K2GeBr6 (Fm-3m)

This crystal was modelled from K2SnBr6 (P4/mnc) by replacing Sn by Ge, then relaxing it anew from a structure of space group Fm-3m.

r2SCAN: meta-GGA DFT (VASP), gave the structure
HSE06@PBE: hybrid DFT (GPAW), at the r2SCAN geometry
PBE: plane-wave DFT (Quantum ESPRESSO), relaxed for itself

Computing times, on virtual CPUs of a shared server
Method | k-points | One run
r2SCAN (VASP) | 5×5×5 | not given
r2SCAN (GPAW) | 5×5×5 | 7.4 min on 4 CPUs
PBE (Quantum ESPRESSO) | 5×5×5 | not given
LAK (VASP) | 5×5×5 | not given
HSE06@PBE (GPAW) | 3×3×3 | 1.7 min on 2 CPUs
One run is the wall time to compute the 9-atom cell from scratch, at fixed geometry with those k-points, plus any analysis of its bands, orbitals and charges, which differs between methods.

A machine-learned potential finds that this structure, once disturbed, distorts and gains at least 10 meV per atom. The formation energy's elemental references include the Br2 molecule.

The crystal is cubic (Fm-3m). Its primitive cell in extended XYZ format, in Å:
9
Lattice="0 5.2018 5.2018 5.2018 0 5.2018 5.2018 5.2018 0" pbc="T T T"
K 7.803 7.803 7.803
K 2.601 2.601 2.601
Br 5.202 5.202 2.49
Br 5.202 5.202 7.914
Br 2.49 5.202 5.202
Br 5.202 2.49 5.202
Br 7.914 5.202 5.202
Br 5.202 7.914 5.202
Ge 0 0 0

Ge has 6 Br at 2.49 Å.

Property | r2SCAN | HSE06@PBE | PBE
Band gap (eV) | 0.93 | 1.54 | 0.62
Formation energy (eV/atom) | −1.337 | n/a | −1.161
Volume per atom (Å³) | 31.28 | n/a | 32.98
Harmonic-mean electron mass (m_e) | 0.332 | n/a | 0.334

In r2SCAN the gap is direct; the valence edge is mainly Br p; the conduction edge is mainly Br p and Ge s.

At 0 K, the machine-learned potential PET-OMat-S finds it unstable, with imaginary vibration at the zone centre (down to 28i cm⁻¹). In r2SCAN another structure, of space group P21/c, lies 6 meV/atom lower.